Monoclinic Sn5Ge6C from first principles

The starting structure is that of Ge (Fd-3m), with 5/12 of the Ge replaced by Sn and 1/12 of the Ge replaced by C in one ordered arrangement.

The geometry is from r2SCAN (our DFT code, 500 eV cutoff) under symmetry constraints. Values from the machine-learned potential PET-OMAD-S follow a separate relaxation.

Computing times, on virtual CPUs of a shared AMD EPYC server
Method | k-points | One run
r2SCAN (our DFT code) | 4×7×3 | 3.4 min on 1 CPU
r2SCAN (VASP) | 4×7×3 | not given
MS-B86bl (VASP) | 4×7×3 | not given
rSCAN (VASP) | 4×7×3 | not given
HSE12 (our DFT code) | 4×7×3 | 97 s on 6 CPUs
HSE06 (our DFT code) | 4×7×3 | 83 s on 6 CPUs
PET-OMAD-S | n/a | under 1 s on 1 CPU
One run is the wall time to compute the 12-atom cell from scratch, at fixed geometry with those k-points, plus any analysis of its bands, orbitals and charges, which differs between methods.

A machine-learned potential finds that this structure, once disturbed, distorts and gains at least 10 meV per atom. The formation energy's elemental references include diamond-cubic C.

data_Sn5Ge6C
_symmetry_space_group_name_H-M 'Pm'
_symmetry_Int_Tables_number 6
_cell_length_a 7.228
_cell_length_b 4.148
_cell_length_c 10.169
_cell_angle_alpha 90
_cell_angle_beta 90.35
_cell_angle_gamma 90
loop_
_atom_site_label
_atom_site_fract_x
_atom_site_fract_y
_atom_site_fract_z
C1 0.5138 0.5 0.7586
Ge1 0.8068 0.5 0.0843
Ge2 0.5085 0.5 0.9568
Ge3 0.3585 0 0.0431
Ge4 0.986 0 0.7495
Ge5 0.6495 0 0.4529
Ge6 0.6308 0 0.6978
Sn1 0.9965 0 0.0053
Sn2 0.3614 0 0.3
Sn3 0.174 0.5 0.4154
Sn4 0.2084 0.5 0.6897
Sn5 0.8058 0.5 0.3466

Method | Formation energy (eV/atom) | Volume per atom (Å³) | Bulk modulus (GPa)
r2SCAN | 0.326 | 25.41 | n/a
PET-OMAD-S | 0.291 | 24.97 | 56

It has no band gap in r2SCAN. It has none in HSE12 or HSE06 either. The tight-binding model GFN1-xTB has no result, as it relaxes the crystal to another structure.

At 0 K, PET-OMAD-S finds no imaginary vibration at the zone centre. In r2SCAN it is unstable against its elements.